Relaxed structures: Sc5AlN6

One point defect at a time was put into Sc5AlN6: N vacancy (site 3 of 3); O interstitial. The perfect cell has 48 atoms. Its lattice was held, and the atoms relaxed.

Sc5AlN6 (P-3m1), relaxed in r2SCAN:
{"group": "P-3m1", "cell": {"a": 3.135, "c": 15.311}, "sites": [["Al", "1a", 0, 0, 0], ["N", "2c", 0, 0, 0.244], ["N", "2d", "1/3", "2/3", 0.4147], ["N", "2d", "1/3", "2/3", 0.9266], ["Sc", "1b", 0, 0, 0.5], ["Sc", "2d", "1/3", "2/3", 0.1585], ["Sc", "2d", "1/3", "2/3", 0.6706]]}

Sc5AlN6 (P-3m1), relaxed in r2SCAN+D3(BJ)-ATM:
{"group": "P-3m1", "cell": {"a": 3.127, "c": 15.274}, "sites": [["Al", "1a", 0, 0, 0], ["N", "2c", 0, 0, 0.244], ["N", "2d", "1/3", "2/3", 0.4147], ["N", "2d", "1/3", "2/3", 0.9266], ["Sc", "1b", 0, 0, 0.5], ["Sc", "2d", "1/3", "2/3", 0.1585], ["Sc", "2d", "1/3", "2/3", 0.6706]]}

A neutral N vacancy (site 3 of 3) in Sc5AlN6 (P-3m1), 48-atom cell, relaxed in r2SCAN:
{"group": "P3m1", "cell": {"a": 6.269, "c": 15.311}, "sites": [["Al", "1a", 0, 0, 0.0007], ["Al", "3d", 0.0013, 0.5007, 0.0008], ["N", "1a", 0, 0, 0.2441], ["N", "1a", 0, 0, 0.7547], ["N", "1b", "1/3", "2/3", 0.0726], ["N", "1c", "2/3", "1/3", 0.4157], ["N", "1c", "2/3", "1/3", 0.9256], ["N", "3d", 0.0023, 0.5011, 0.7554], ["N", "3d", 0.1664, 0.3328, 0.9262], ["N", "3d", 0.1676, 0.3351, 0.4156], ["N", "3d", 0.3334, 0.1667, 0.5857], ["N", "3d", 0.3334, 0.1667, 0.0727], ["N", "3d", 0.5002, 0.0004, 0.2438], ["Sc", "1a", 0, 0, 0.5005], ["Sc", "1b", "1/3", "2/3", 0.3297], ["Sc", "1b", "1/3", "2/3", 0.8409], ["Sc", "1c", "2/3", "1/3", 0.159], ["Sc", "1c", "2/3", "1/3", 0.6693], ["Sc", "3d", 0.1626, 0.3252, 0.6736], ["Sc", "3d", 0.1668, 0.3337, 0.159], ["Sc", "3d", 0.3317, 0.1658, 0.3282], ["Sc", "3d", 0.3353, 0.1676, 0.8431], ["Sc", "3d", 0.5039, 0.0077, 0.4966]]}

A neutral N vacancy (site 3 of 3) in Sc5AlN6 (P-3m1), 48-atom cell, relaxed in PBEsol:
{"group": "P3m1", "cell": {"a": 6.235, "c": 15.213}, "sites": [["Al", "1a", 0, 0, 0.0007], ["Al", "3d", 0.0012, 0.5006, 0.0008], ["N", "1a", 0, 0, 0.2443], ["N", "1a", 0, 0, 0.7542], ["N", "1b", "1/3", "2/3", 0.0731], ["N", "1c", "2/3", "1/3", 0.416], ["N", "1c", "2/3", "1/3", 0.9252], ["N", "3d", 0.0024, 0.5012, 0.7552], ["N", "3d", 0.1663, 0.3327, 0.9258], ["N", "3d", 0.1676, 0.3351, 0.4156], ["N", "3d", 0.3335, 0.1667, 0.5857], ["N", "3d", 0.3335, 0.1667, 0.0731], ["N", "3d", 0.5002, 0.0005, 0.244], ["Sc", "1a", 0, 0, 0.5005], ["Sc", "1b", "1/3", "2/3", 0.3298], ["Sc", "1b", "1/3", "2/3", 0.8406], ["Sc", "1c", "2/3", "1/3", 0.1592], ["Sc", "1c", "2/3", "1/3", 0.6691], ["Sc", "3d", 0.1627, 0.3253, 0.6735], ["Sc", "3d", 0.1668, 0.3336, 0.1593], ["Sc", "3d", 0.3317, 0.1658, 0.3283], ["Sc", "3d", 0.3353, 0.1676, 0.8428], ["Sc", "3d", 0.5038, 0.0077, 0.4966]]}

A neutral N vacancy (site 3 of 3) in Sc5AlN6 (P-3m1), 48-atom cell, relaxed in r2SCAN+D3(BJ)-ATM:
{"group": "P3m1", "cell": {"a": 6.254, "c": 15.274}, "sites": [["Al", "1c", "2/3", "1/3", 0.0007], ["Al", "3d", 0.166, 0.3321, 0.0008], ["N", "1a", 0, 0, 0.0726], ["N", "1b", "1/3", "2/3", 0.4157], ["N", "1b", "1/3", "2/3", 0.9257], ["N", "1c", "2/3", "1/3", 0.2441], ["N", "1c", "2/3", "1/3", 0.7547], ["N", "3d", 0.0001, 0.5, 0.5857], ["N", "3d", 0.0001, 0.5001, 0.0726], ["N", "3d", 0.1655, 0.3311, 0.7554], ["N", "3d", 0.1669, 0.3338, 0.2438], ["N", "3d", 0.3316, 0.1658, 0.4156], ["N", "3d", 0.3339, 0.1669, 0.9263], ["Sc", "1a", 0, 0, 0.3297], ["Sc", "1a", 0, 0, 0.841], ["Sc", "1b", "1/3", "2/3", 0.1589], ["Sc", "1b", "1/3", "2/3", 0.6693], ["Sc", "1c", "2/3", "1/3", 0.5005], ["Sc", "3d", 0.0019, 0.5009, 0.8431], ["Sc", "3d", 0.1704, 0.3408, 0.4966], ["Sc", "3d", 0.333, 0.1665, 0.159], ["Sc", "3d", 0.3412, 0.1706, 0.6736], ["Sc", "3d", 0.5008, 0.0016, 0.3282]]}

A neutral O interstitial in Sc5AlN6 (P-3m1), 48-atom cell, relaxed in r2SCAN:
49
Lattice="6.2694 0 0 -3.1347 5.4295 0 0 0 15.3113" pbc="T T T"
Al 3.164 0.05 0.023
Al -1.528 2.67 0.01
Al 1.585 2.673 0.011
N 1.64 1.002 1.124
N 4.694 0.999 1.123
N 3.162 3.216 1.061
N 0.031 3.636 1.168
O 3.172 4.601 1.263
Sc 3.168 1.707 2.516
Sc 0.033 1.776 2.453
Sc -1.5 4.487 2.51
Sc 1.57 4.487 2.506
N -1.53 2.706 3.793
N 1.596 2.706 3.794
N -3.102 5.421 3.83
N 0.033 5.395 3.79
Sc 1.592 0.888 5.101
Sc 4.744 0.888 5.101
Sc 0.033 3.589 5.101
Sc 3.167 3.605 5.089
N 0.033 1.803 6.394
N 3.167 1.8 6.393
N -1.533 4.518 6.397
N 1.598 4.518 6.397
Sc -1.535 2.711 7.691
Sc 1.6 2.711 7.691
Sc -3.102 5.424 7.694
Sc 0.032 5.425 7.69
N 1.6 0.909 8.99
N 4.733 0.909 8.99
N 0.032 3.62 8.988
N 3.167 3.622 8.989
Sc 0.032 1.821 10.288
Sc 3.167 1.824 10.278
Sc -1.538 4.529 10.289
Sc 1.602 4.529 10.289
N 0.032 0.009 11.579
N 3.166 0.011 11.578
N -1.53 2.732 11.589
N 1.593 2.732 11.589
Sc 1.621 0.924 12.854
Sc 4.711 0.924 12.853
Sc 3.166 3.642 12.926
Sc 0.031 3.652 12.9
N 3.167 1.782 14.114
N 0.031 1.873 14.175
N -1.552 4.561 14.213
N 1.614 4.562 14.214
Al 0.029 0.253 15.194

A neutral O interstitial in Sc5AlN6 (P-3m1), 48-atom cell, relaxed in PBEsol:
49
Lattice="6.2354 0 0 -3.1177 5.4 0 0 0 15.2133" pbc="T T T"
Al 3.15 0.051 0.027
Al -1.512 2.666 0.002
Al 1.576 2.666 0.002
N 1.633 0.994 1.123
N 4.666 0.994 1.123
N 3.15 3.212 1.081
N 0.032 3.614 1.162
O 3.149 4.587 1.255
Sc 0.032 1.759 2.442
Sc 3.149 1.691 2.513
Sc -1.495 4.454 2.503
Sc 1.558 4.454 2.503
N -1.52 2.683 3.776
N 1.584 2.683 3.776
N -3.086 5.382 3.808
N 0.032 5.361 3.774
Sc 1.583 0.877 5.073
Sc 4.716 0.877 5.073
Sc 0.032 3.563 5.073
Sc 3.149 3.579 5.063
N 0.032 1.789 6.357
N 3.149 1.786 6.354
N -1.527 4.489 6.359
N 1.59 4.489 6.359
Sc -1.527 2.694 7.642
Sc 1.59 2.694 7.642
Sc -3.086 5.392 7.644
Sc 0.032 5.393 7.641
N 1.593 0.904 8.933
N 4.706 0.904 8.933
N 0.032 3.6 8.929
N 3.15 3.602 8.933
Sc 0.032 1.812 10.216
Sc 3.15 1.815 10.206
Sc -1.53 4.507 10.217
Sc 1.594 4.507 10.217
N 0.032 0.012 11.502
N 3.15 0.016 11.502
N -1.521 2.721 11.512
N 1.585 2.721 11.512
Sc 1.613 0.925 12.763
Sc 4.686 0.925 12.763
Sc 0.032 3.638 12.804
Sc 3.15 3.626 12.831
N 3.15 1.784 14.023
N 0.032 1.874 14.067
N -1.545 4.54 14.119
N 1.609 4.54 14.119
Al 0.032 0.252 15.072

A neutral O interstitial in Sc5AlN6 (P-3m1), 48-atom cell, relaxed in r2SCAN+D3(BJ)-ATM:
49
Lattice="6.2538 0 0 -3.1269 5.4159 0 0 0 15.2739" pbc="T T T"
Al 3.158 0.051 0.024
Al -1.522 2.666 0.01
Al 1.582 2.668 0.01
N 1.637 0.999 1.12
N 4.681 0.998 1.12
N 3.156 3.21 1.062
N 0.031 3.627 1.162
O 3.162 4.594 1.26
Sc 0.033 1.769 2.446
Sc 3.159 1.701 2.511
Sc -1.497 4.474 2.502
Sc 1.564 4.473 2.5
N -1.527 2.697 3.784
N 1.591 2.697 3.785
N -3.095 5.405 3.82
N 0.033 5.38 3.782
Sc 1.587 0.884 5.088
Sc 4.731 0.884 5.088
Sc 0.033 3.579 5.088
Sc 3.159 3.594 5.077
N 0.032 1.797 6.379
N 3.159 1.795 6.378
N -1.53 4.505 6.381
N 1.594 4.505 6.381
Sc -1.531 2.704 7.672
Sc 1.596 2.704 7.672
Sc -3.095 5.41 7.675
Sc 0.032 5.411 7.671
N 1.596 0.907 8.969
N 4.721 0.907 8.969
N 0.032 3.611 8.966
N 3.159 3.612 8.967
Sc 0.032 1.816 10.262
Sc 3.159 1.82 10.253
Sc -1.534 4.518 10.263
Sc 1.598 4.518 10.263
N 3.159 0.012 11.55
N 0.032 0.01 11.552
N -1.526 2.726 11.561
N 1.59 2.726 11.561
Sc 1.617 0.923 12.822
Sc 4.7 0.923 12.822
Sc 0.031 3.645 12.868
Sc 3.158 3.634 12.894
N 3.159 1.78 14.081
N 0.031 1.87 14.139
N -1.548 4.551 14.18
N 1.611 4.551 14.18
Al 0.03 0.253 15.154
